Relaxed structures: TaNbCo6

Shear strain was applied to TaNbCo6 between [110] and [001]. The strain is the decrease of the right angle between them, in hundredths of a radian. Only the atoms relaxed in the strained cells.

TaNbCo6 (P4/mmm), +0.75% shear strain between [110] and [001], relaxed in PBE (VASP):
{"group": "C2/m", "cell": {"a": 5.137, "b": 5.137, "c": 7.261, "beta": 90.43}, "sites": [["Co", "2b", 0, 0.5, 0], ["Co", "2d", 0, 0.5, 0.5], ["Co", "8j", 0.25, 0.25, 0.7497], ["Nb", "2c", 0, 0, 0.5], ["Ta", "2a", 0, 0, 0]]}

TaNbCo6 (P4/mmm), +1.5% shear strain between [110] and [001], relaxed in PBE (VASP):
{"group": "C2/m", "cell": {"a": 5.137, "b": 5.137, "c": 7.261, "beta": 90.86}, "sites": [["Co", "2b", 0, 0.5, 0], ["Co", "2d", 0, 0.5, 0.5], ["Co", "8j", 0.2499, 0.2499, 0.7497], ["Nb", "2c", 0, 0, 0.5], ["Ta", "2a", 0, 0, 0]]}

TaNbCo6 (P4/mmm), +2.25% shear strain between [110] and [001], relaxed in PBE (VASP):
{"group": "C2/m", "cell": {"a": 5.137, "b": 5.137, "c": 7.261, "beta": 91.29}, "sites": [["Co", "2b", 0, 0.5, 0], ["Co", "2d", 0, 0.5, 0.5], ["Co", "8j", 0.2499, 0.2499, 0.7497], ["Nb", "2c", 0, 0, 0.5], ["Ta", "2a", 0, 0, 0]]}
